Relaxed structures: Fe3Pt

In Fe3Pt, one Pt atom in 8 was replaced by Ni, Pd or Au. All runs used one cell of 32 atoms, in which the atoms and the lattice relaxed.

Fe3Pt (Pm-3n), spin-polarized, relaxed in PBEsol:
{"group": "Pm-3n", "cell": {"a": 4.656}, "sites": [["Fe", "6c", 0, 0.5, 0.25], ["Pt", "2a", 0, 0, 0]]}

Ni substituting for Pt in Fe3Pt (Pm-3n), 1 in 8, spin-polarized, relaxed in PBEsol:
{"group": "Im-3", "cell": {"a": 9.269}, "sites": [["Fe", "24g", 0, 0.2428, 0.1236], ["Fe", "24g", 0, 0.2502, 0.3749], ["Ni", "2a", 0, 0, 0], ["Pt", "6b", 0, 0, 0.5], ["Pt", "8c", 0.25, 0.25, 0.25]]}

Pd substituting for Pt in Fe3Pt (Pm-3n), 1 in 8, spin-polarized, relaxed in PBEsol:
{"group": "Im-3", "cell": {"a": 9.309}, "sites": [["Fe", "24g", 0, 0.2498, 0.375], ["Fe", "24g", 0, 0.2501, 0.125], ["Pd", "2a", 0, 0, 0], ["Pt", "6b", 0, 0, 0.5], ["Pt", "8c", 0.25, 0.25, 0.25]]}

Au substituting for Pt in Fe3Pt (Pm-3n), 1 in 8, spin-polarized, relaxed in PBEsol:
{"group": "Im-3", "cell": {"a": 9.323}, "sites": [["Au", "2a", 0, 0, 0], ["Fe", "24g", 0, 0.2499, 0.3751], ["Fe", "24g", 0, 0.2531, 0.1258], ["Pt", "6b", 0, 0, 0.5], ["Pt", "8c", 0.25, 0.25, 0.25]]}
